Relaxed structures: Cu2SnS3

A uniaxial stress strained Cu2SnS3 along [010]. Positive strain is tensile. The atoms and the rest of the lattice relaxed, so that the only stress is the imposed one.

Cu2SnS3 (Cc), -1.2% uniaxial strain along [010], relaxed in PBEsol (VASP):
{"group": "Cc", "cell": {"a": 6.629, "b": 11.284, "c": 6.655, "beta": 110.1}, "sites": [["Cu", "4a", 0.0112, 0.2517, 0.5141], ["Cu", "4a", 0.0213, 0.4186, 0.0134], ["S", "4a", 0.1124, 0.4152, 0.3749], ["S", "4a", 0.1479, 0.2628, 0.8755], ["S", "4a", 0.1542, 0.0926, 0.3975], ["Sn", "4a", 0.0004, 0.0929, 0.9956]]}

Cu2SnS3 (Cc), -2.4% uniaxial strain along [010], relaxed in PBEsol (VASP):
{"group": "Cc", "cell": {"a": 6.662, "b": 11.147, "c": 6.691, "beta": 110.49}, "sites": [["Cu", "4a", 0.0103, 0.2518, 0.5149], ["Cu", "4a", 0.0205, 0.4185, 0.0141], ["S", "4a", 0.1131, 0.4151, 0.3739], ["S", "4a", 0.1484, 0.2629, 0.8748], ["S", "4a", 0.155, 0.0929, 0.3971], ["Sn", "4a", 0, 0.0929, 0.9963]]}

Cu2SnS3 (Cc), -3.6% uniaxial strain along [010], relaxed in PBEsol (VASP):
{"group": "Cc", "cell": {"a": 6.695, "b": 11.01, "c": 6.728, "beta": 110.85}, "sites": [["Cu", "4a", 0.0094, 0.252, 0.5159], ["Cu", "4a", 0.0197, 0.4184, 0.0147], ["S", "4a", 0.1137, 0.415, 0.3727], ["S", "4a", 0.149, 0.2629, 0.8741], ["S", "4a", 0.1558, 0.0933, 0.3966], ["Sn", "4a", 0.4996, 0.4072, 0.497]]}

Cu2SnS3 (Cc), -3.6% uniaxial strain along [010], other dimensions held, relaxed in PBEsol (VASP):
{"group": "Cc", "cell": {"a": 6.596, "b": 11.01, "c": 6.618, "beta": 109.69}, "sites": [["Cu", "4a", 0.0096, 0.2508, 0.5162], ["Cu", "4a", 0.0199, 0.4186, 0.0146], ["S", "4a", 0.1124, 0.4145, 0.373], ["S", "4a", 0.1501, 0.2635, 0.8739], ["S", "4a", 0.1562, 0.0925, 0.3966], ["Sn", "4a", 0.499, 0.4066, 0.4968]]}
